Relaxed structures: WMoSeTe3

One point defect at a time was put into WMoSeTe3: Te vacancy (site 3 of 3); Te-on-W antisite (next to 6 Te); W vacancy (next to 2 Se and 4 Te). The perfect cell has 24 atoms. Its lattice was held, and the atoms relaxed.

A neutral Te vacancy (site 3 of 3) in WMoSeTe3 (Pmm2), 24-atom cell, relaxed in r2SCAN+rVV10:
23
Lattice="-3.4834 0 -6.0273 3.4834 0 -6.0273 0 -14.0013 0" pbc="T T T"
Se -0.004 -8.621 -11.056
Se 0.002 -5.349 -11.053
Mo 0.115 -0.012 -10.942
W 1.742 -0.002 -8.181
Te -1.742 -8.766 -8.055
Te 1.742 -8.766 -8.052
Te -1.742 -5.198 -8.055
Te 1.742 -5.199 -8.068
W -1.742 -0.025 -8.044
Te 0.035 -12.26 -6.991
W 0.001 -6.981 -6.959
Te 0.006 -1.81 -7.017
Se 0.004 -8.621 -5.029
Se -0.002 -5.349 -5.025
Mo -0.115 -0.012 -4.915
Te 1.742 -12.244 -4.056
Mo -1.742 -6.992 -4.109
Mo 1.742 -6.982 -4.107
Te -1.742 -12.075 -4.019
Te 1.742 -1.843 -4.007
Te -0.035 -12.26 -0.963
Te -0.006 -1.81 -0.99
W -0.001 -6.981 -0.931

A neutral Te vacancy (site 3 of 3) in WMoSeTe3 (Pmm2), 24-atom cell, relaxed in rVV10:
23
Lattice="-3.5392 0 -6.1259 3.5392 0 -6.1259 0 -14.0587 0" pbc="T T T"
Se -0.004 -8.68 -11.235
Se 0.003 -5.346 -11.232
Mo 0.133 -0.016 -11.111
W 1.77 -0.007 -8.338
Te -1.77 -8.824 -8.187
Te 1.77 -8.823 -8.182
Te -1.77 -5.196 -8.187
Te 1.77 -5.197 -8.201
W -1.77 -0.032 -8.178
Te 0.035 -12.298 -7.106
W 0.001 -7.008 -7.069
Te 0.007 -1.842 -7.129
Se 0.004 -8.68 -5.11
Se -0.003 -5.346 -5.106
Mo -0.133 -0.016 -4.986
Mo -1.77 -7.02 -4.178
Mo 1.77 -7.01 -4.175
Te 1.77 -12.278 -4.121
Te -1.77 -12.082 -4.089
Te 1.77 -1.876 -4.077
Te -0.035 -12.298 -0.98
Te -0.007 -1.842 -1.004
W -0.001 -7.008 -0.943

A neutral Te-on-W antisite (next to 6 Te) in WMoSeTe3 (Pmm2), 24-atom cell, relaxed in r2SCAN+rVV10:
{"group": "Amm2", "cell": {"a": 14.001, "b": 6.967, "c": 12.055}, "sites": [["Mo", "2b", 0.5, 0, 0.0876], ["Mo", "2b", 0.5, 0, 0.5863], ["Mo", "4d", 0, 0.199, 0.1664], ["Se", "8f", 0.3838, 0.2482, 0.6634], ["Te", "2a", 0, 0, 0.9725], ["Te", "4c", 0.1128, 0, 0.575], ["Te", "4c", 0.1681, 0, 0.1151], ["Te", "4c", 0.3717, 0, 0.415], ["Te", "4c", 0.3737, 0, 0.9145], ["Te", "8f", 0.1373, 0.2486, 0.324], ["W", "2a", 0, 0, 0.3847], ["W", "4e", 0.5, 0.2486, 0.3237]]}

A neutral Te-on-W antisite (next to 6 Te) in WMoSeTe3 (Pmm2), 24-atom cell, relaxed in rVV10:
{"group": "Amm2", "cell": {"a": 14.059, "b": 7.078, "c": 12.252}, "sites": [["Mo", "2b", 0.5, 0, 0.0881], ["Mo", "2b", 0.5, 0, 0.5868], ["Mo", "4d", 0, 0.1981, 0.1667], ["Se", "8f", 0.3822, 0.248, 0.6636], ["Te", "2a", 0, 0, 0.9724], ["Te", "4c", 0.1143, 0, 0.5747], ["Te", "4c", 0.1705, 0, 0.1141], ["Te", "4c", 0.3701, 0, 0.4156], ["Te", "4c", 0.3724, 0, 0.9147], ["Te", "8f", 0.1394, 0.2489, 0.3237], ["W", "2a", 0, 0, 0.3842], ["W", "4e", 0.5, 0.2481, 0.3239]]}

A neutral W vacancy (next to 2 Se and 4 Te) in WMoSeTe3 (Pmm2), 24-atom cell, relaxed in r2SCAN+rVV10:
{"group": "Amm2", "cell": {"a": 14.001, "b": 6.967, "c": 12.055}, "sites": [["Mo", "2a", 0, 0, 0.4155], ["Mo", "2a", 0, 0, 0.9164], ["Mo", "4e", 0.5, 0.2465, 0.8444], ["Se", "4c", 0.3819, 0, 0.9209], ["Se", "4c", 0.3831, 0, 0.4057], ["Te", "4c", 0.1293, 0, 0.5827], ["Te", "4c", 0.1299, 0, 0.0835], ["Te", "8f", 0.1306, 0.2496, 0.834], ["Te", "8f", 0.3775, 0.2335, 0.6672], ["W", "2b", 0.5, 0, 0.0779], ["W", "4d", 0, 0.25, 0.1678]]}

A neutral W vacancy (next to 2 Se and 4 Te) in WMoSeTe3 (Pmm2), 24-atom cell, relaxed in rVV10:
{"group": "Amm2", "cell": {"a": 14.059, "b": 7.078, "c": 12.252}, "sites": [["Mo", "2a", 0, 0, 0.415], ["Mo", "2a", 0, 0, 0.9157], ["Mo", "4e", 0.5, 0.2474, 0.8447], ["Se", "4c", 0.38, 0, 0.9196], ["Se", "4c", 0.3821, 0, 0.4092], ["Te", "4c", 0.1309, 0, 0.5823], ["Te", "4c", 0.1314, 0, 0.0829], ["Te", "8f", 0.1324, 0.2497, 0.8337], ["Te", "8f", 0.3753, 0.2379, 0.6675], ["W", "2b", 0.5, 0, 0.0764], ["W", "4d", 0, 0.25, 0.6676]]}
